Relaxed structures: TiAg

Films of TiAg with (100) faces were cut to different thicknesses. Each has the bulk's composition, and bare surfaces. Indices refer to the conventional cell of the ordered crystal (P4/nmm). On the cubic axes of the simpler crystal in which Ti and Ag aren't told apart, (100) is of the type {110}. The in-plane lattice was held at the bulk's, and all atoms relaxed.

The (100) surface of TiAg (P4/nmm), 4.3 Å film, relaxed in PBEsol (VASP):
6
Lattice="2.8729 0 0 0 8.0315 0 0 0 15.8737" pbc="T T F"
Ag 1.436 5.105 6.449
Ti 1.436 0.875 6.705
Ag 0 3.089 7.937
Ti 0 6.986 7.937
Ti 1.436 0.875 9.168
Ag 1.436 5.105 9.424

The (100) surface of TiAg (P4/nmm), 5.7 Å film, relaxed in PBEsol (VASP):
8
Lattice="2.8729 0 0 0 8.0315 0 0 0 17.3105" pbc="T T F"
Ag 1.436 5.242 6.513
Ti 1.436 0.728 6.642
Ag 0 3.06 7.695
Ti 0 7.009 8.049
Ti 1.436 1.022 9.262
Ag 1.436 4.971 9.615
Ti 0 7.304 10.668
Ag 0 2.789 10.798

The (100) surface of TiAg (P4/nmm), 7.2 Å film, relaxed in PBEsol (VASP):
10
Lattice="2.8729 0 0 0 8.0315 0 0 0 18.7473" pbc="T T F"
Ag 1.436 5.292 6.496
Ti 1.436 0.733 6.656
Ag 0 3.01 7.62
Ti 0 7.074 8.071
Ti 1.436 1.068 9.374
Ag 1.436 4.812 9.374
Ti 0 7.074 10.677
Ag 0 3.01 11.128
Ti 1.436 0.733 12.092
Ag 1.436 5.292 12.251

The (100) surface of TiAg (P4/nmm), 8.6 Å film, relaxed in PBEsol (VASP):
12
Lattice="2.8729 0 0 0 8.0315 0 0 0 20.1841" pbc="T T F"
Ag 1.436 5.297 6.488
Ti 1.436 0.735 6.692
Ag 0 3.021 7.663
Ti 0 7.052 8.091
Ag 1.436 4.936 9.347
Ti 1.436 1.008 9.376
Ag 0 3.095 10.837
Ti 0 7.024 10.808
Ti 1.436 0.98 12.093
Ag 1.436 5.01 12.521
Ti 0 7.297 13.492
Ag 0 2.735 13.696
